HfSi2C3 (Imm2)

This crystal was derived from GeSi2C3 (Imm2; itself made from Si by substitution) by replacing Ge by Hf.

The geometry is from PBE (VASP, 520 eV cutoff) under symmetry constraints. Values from the machine-learned potential PET-OMAD-S follow a separate relaxation.

Computing times, on virtual CPUs of a shared server
Method | k-points | One run
PBE (VASP) | 12×12×12 | 3.1 min on 1 CPU
rSCAN (VASP) | 12×12×12 | 4.2 min on 2 CPUs
PET-OMAD-S | n/a | under 1 s on 1 CPU
One run is the wall time to compute the 6-atom cell from scratch, at fixed geometry with those k-points, plus any analysis of its bands, orbitals and charges, which differs between methods.

A machine-learned potential finds that this structure, once disturbed, distorts and gains at least 199 meV per atom. The density of states is a broadened average over interpolated bands, and can be 20% or more from the value at the Fermi level itself. The formation energy's elemental references include diamond-cubic C.

The crystal is orthorhombic (Imm2). Its primitive cell in extended XYZ format, in Å:
6
Lattice="0 -2.8543 0 -3.1401 0 0 1.5701 -1.4271 -8.178" pbc="T T T"
C 0 -2.854 -2.238
C 0 -1.427 -7.292
C 0 -1.427 -1.408
Si -1.57 -2.854 -3.449
Si -1.57 -1.427 -0.217
Hf -1.57 -1.427 -5.841

At 0 K, PET-OMAD-S finds it unstable against strain. In PBE it is unstable against its elements.

Method | Formation energy (eV/atom) | Volume per atom (Å³) | Density of states at E_F (states/eV per atom)
PBE | 0.278 | 12.22 | 0.35
PET-OMAD-S | 0.259 | 12.07 | n/a

It has no band gap in PBE, and the states at the Fermi level are mainly Hf d and C p.